In3Ga2P2As3 (R3m)

The starting structure is that of InAs (F-43m), with 2/5 of the As replaced by P and 2/5 of the In replaced by Ga in one ordered arrangement.

The geometry is from PBE (VASP, 450 eV cutoff) under symmetry constraints. Values from the machine-learned potential MACE-MPA-0+D3(BJ) follow a separate relaxation.

Computing times, on virtual CPUs of a shared server
Method | k-points | One run
PBE (VASP) | 7×7×7 | 6.6 min on 1 CPU
MACE-MPA-0+D3(BJ) | n/a | under 1 s on 1 CPU
One run is the wall time to compute the 10-atom cell from scratch, at fixed geometry with those k-points, plus any analysis of its bands, orbitals and charges, which differs between methods.

The formation energy's elemental references include orthorhombic P.

data_In3Ga2P2As3
_symmetry_space_group_name_H-M 'R3m'
_symmetry_Int_Tables_number 160
_cell_length_a 4.186
_cell_length_b 4.186
_cell_length_c 51.435
_cell_angle_alpha 90
_cell_angle_beta 90
_cell_angle_gamma 120
loop_
_atom_site_label
_atom_site_fract_x
_atom_site_fract_y
_atom_site_fract_z
P1 0 0 0.0026
P2 0 0 0.1975
Ga1 0 0 0.8506
Ga2 0 0 0.049
As1 0 0 0.6006
As2 0 0 0.8023
As3 0 0 0.3977
In1 0 0 0.6523
In2 0 0 0.2477
In3 0 0 0.4496

Property | PBE | MACE-MPA-0+D3(BJ)
Formation energy (eV/atom) | −0.253 | −0.211
Volume per atom (Å³) | 26.02 | 25.30
Bulk modulus (GPa) | 56 | 64
Shear modulus (GPa) | 30 | 25
Highest TO phonon at Γ (cm⁻¹) | 335 | 351

It has no band gap in PBE.

At 0 K, PBE finds no imaginary vibration at the zone centre.